Relaxed structures: In3Ga2N5

In In3Ga2N5, one In atom in 9 (site 1 of 3) was replaced by Al, Zr or Pb. All runs used one cell of 30 atoms, in which the atoms and the lattice relaxed.

Al substituting for In (site 1 of 3) in In3Ga2N5 (Cm), 1 in 9, relaxed in PBEsol (VASP):
30
Lattice="-5.5858 -5.0196 -0.0003 -5.5858 5.0196 -0.0003 4.062 0 -7.149" pbc="T T T"
Ga -1.511 -1.659 -7.108
Ga -7.09 0 -7.084
Ga -1.511 1.659 -7.108
N -5.156 0 -6.875
N 0.397 -1.69 -6.815
N 0.397 1.69 -6.815
In -4.555 -1.653 -5.667
In 1.015 0 -5.679
In -4.555 1.653 -5.667
N -2.407 -1.674 -5.356
N -8.014 0 -5.354
N -2.407 1.674 -5.356
Ga -1.981 -3.366 -4.353
Ga -1.981 3.366 -4.353
Ga -2.066 0 -4.335
N -0.183 0 -3.894
N -5.687 -1.515 -3.833
N -5.687 1.515 -3.833
In -5.118 -3.305 -2.803
Al -5.119 0 -2.836
In -5.118 3.305 -2.803
N -2.985 -3.338 -2.703
N -3.204 0 -2.726
N -2.985 3.338 -2.703
In -2.55 -1.644 -1.484
In -8.031 0 -1.507
In -2.55 1.644 -1.484
N -5.91 0 -1.052
N -6.062 -3.352 -0.872
N -6.062 3.352 -0.872

Zr substituting for In (site 1 of 3) in In3Ga2N5 (Cm), 1 in 9, relaxed in PBEsol (VASP):
30
Lattice="-5.6561 -5.0617 0.0024 -5.6561 5.0617 0.0024 4.1166 0 -7.2368" pbc="T T T"
Ga -7.184 0 -7.151
Ga -1.529 -1.702 -7.146
Ga -1.529 1.702 -7.146
N 0.398 -1.69 -6.925
N -5.245 0 -6.931
N 0.398 1.69 -6.925
In -4.605 -1.688 -5.785
In 1.042 0 -5.776
In -4.605 1.688 -5.785
N -2.452 -1.688 -5.409
N -8.114 0 -5.413
N -2.452 1.688 -5.409
Ga -2.057 -3.381 -4.419
Ga -2.037 0 -4.419
Ga -2.057 3.381 -4.419
N -0.154 0 -3.979
N -5.794 -1.611 -3.941
N -5.794 1.611 -3.941
In -5.171 -3.381 -2.828
Zr -5.17 0 -2.83
N -3.098 0 -2.752
In -5.171 3.381 -2.828
N -3.018 -3.366 -2.734
N -3.018 3.366 -2.734
In -2.531 -1.694 -1.481
In -8.204 0 -1.494
In -2.531 1.694 -1.481
N -6.114 -3.38 -0.874
N -6.072 0 -0.927
N -6.114 3.38 -0.874

Pb substituting for In (site 1 of 3) in In3Ga2N5 (Cm), 1 in 9, relaxed in PBEsol (VASP):
30
Lattice="-5.663 -5.0807 0.0024 -5.663 5.0807 0.0024 4.1217 0 -7.2623" pbc="T T T"
Ga -1.527 -1.715 -7.156
Ga -7.202 0 -7.165
Ga -1.527 1.715 -7.156
N 0.407 -1.689 -6.969
N 0.407 1.689 -6.969
N -5.272 0 -6.948
In -4.615 -1.698 -5.825
In 1.042 0 -5.812
In -4.615 1.698 -5.825
N -2.47 -1.697 -5.425
N -8.135 0 -5.424
N -2.47 1.697 -5.425
Ga -2.074 -3.387 -4.427
Ga -2.021 0 -4.45
Ga -2.074 3.387 -4.427
N -5.824 -1.737 -4.034
N -0.133 0 -4.014
N -5.824 1.737 -4.034
In -5.182 -3.405 -2.84
Pb -5.175 0 -2.834
In -5.182 3.405 -2.84
N -3.027 -3.389 -2.731
N -2.942 0 -2.729
N -3.027 3.389 -2.731
In -2.52 -1.71 -1.49
In -8.231 0 -1.487
In -2.52 1.71 -1.49
N -6.108 -3.388 -0.87
N -6.108 3.388 -0.87
N -6.166 0 -0.8
